Relaxed structures: TaSe2

In TaSe2, one Ta atom in 8 (site 1 of 2) was replaced by Al, Rh or Er. All runs used one cell of 24 atoms, in which the atoms and the lattice relaxed.

Al substituting for Ta (site 1 of 2) in TaSe2 (R3m), 1 in 8, relaxed in r2SCAN+D3(BJ):
{"group": "R3m", "cell": {"a": 6.989, "c": 37.701}, "sites": [["Al", "3a", 0, 0, 0.0001], ["Se", "3a", 0, 0, 0.2897], ["Se", "3a", 0, 0, 0.455], ["Se", "3a", 0, 0, 0.5458], ["Se", "3a", 0, 0, 0.7096], ["Se", "9b", 0.0044, 0.5022, 0.708], ["Se", "9b", 0.1677, 0.3354, 0.7909], ["Se", "9b", 0.1682, 0.3364, 0.8766], ["Se", "9b", 0.1695, 0.339, 0.6248], ["Ta", "3a", 0, 0, 0.8339], ["Ta", "9b", 0.1667, 0.3335, 0.3329], ["Ta", "9b", 0.1742, 0.3484, 0.1671]]}

Al substituting for Ta (site 1 of 2) in TaSe2 (R3m), 1 in 8, relaxed in rVV10:
{"group": "R3m", "cell": {"a": 7.094, "c": 37.905}, "sites": [["Al", "3a", 0, 0, 0.0003], ["Se", "3a", 0, 0, 0.2891], ["Se", "3a", 0, 0, 0.4546], ["Se", "3a", 0, 0, 0.5461], ["Se", "3a", 0, 0, 0.7102], ["Se", "9b", 0.0035, 0.5018, 0.7086], ["Se", "9b", 0.1675, 0.335, 0.7902], ["Se", "9b", 0.168, 0.3361, 0.8773], ["Se", "9b", 0.1694, 0.3388, 0.6243], ["Ta", "3a", 0, 0, 0.834], ["Ta", "9b", 0.1668, 0.3337, 0.3329], ["Ta", "9b", 0.173, 0.3459, 0.1671]]}

Rh substituting for Ta (site 1 of 2) in TaSe2 (R3m), 1 in 8, relaxed in r2SCAN+D3(BJ):
24
Lattice="6.9274 -0.0037 -0.0048 3.4605 6.0046 -0.0044 -0.0107 4.0002 12.5894" pbc="T T T"
Ta 3.612 0.034 0.022
Rh 6.748 0.282 0.005
Ta 5.213 2.935 0.004
Se 3.407 4.19 1.405
Se 1.682 0.957 1.597
Se 6.938 3.968 1.632
Se 5.101 1.097 1.764
Se 5.216 4.952 4.646
Se 8.644 4.955 4.644
Se 3.467 1.963 4.723
Se 6.936 1.98 4.655
Ta 6.934 3.964 6.327
Ta 3.465 4.054 6.313
Ta 5.126 6.919 6.317
Ta 8.737 6.919 6.316
Se 6.932 7.972 7.903
Se 1.727 4.957 7.988
Se 5.209 4.952 7.98
Se 3.474 7.982 7.986
Se 6.857 6.118 10.84
Se 3.452 5.96 10.96
Se 8.688 9.009 11.005
Se 5.028 9.13 11.199
Ta 8.527 6.875 12.577

Rh substituting for Ta (site 1 of 2) in TaSe2 (R3m), 1 in 8, relaxed in rVV10:
24
Lattice="7.0315 -0.0041 -0.0055 3.5122 6.0933 -0.0078 -0.0122 4.0531 12.6821" pbc="T T T"
Ta 3.679 0.038 0.016
Rh 6.837 0.306 0.003
Ta 5.296 2.974 0
Se 3.454 4.249 1.424
Se 1.711 0.974 1.631
Se 7.04 4.033 1.664
Se 5.162 1.125 1.807
Se 3.52 1.984 4.74
Se 7.042 2.001 4.669
Se 5.295 5.017 4.66
Se 8.776 5.021 4.656
Ta 7.042 4.015 6.374
Ta 3.517 4.106 6.358
Ta 5.204 7.016 6.362
Ta 8.871 7.013 6.362
Se 7.038 8.084 7.976
Se 1.756 5.024 8.067
Se 5.288 5.018 8.057
Se 3.528 8.093 8.064
Se 6.957 6.219 10.884
Se 3.499 6.047 11.018
Se 8.812 9.132 11.057
Se 5.106 9.26 11.263
Ta 8.642 6.96 12.671
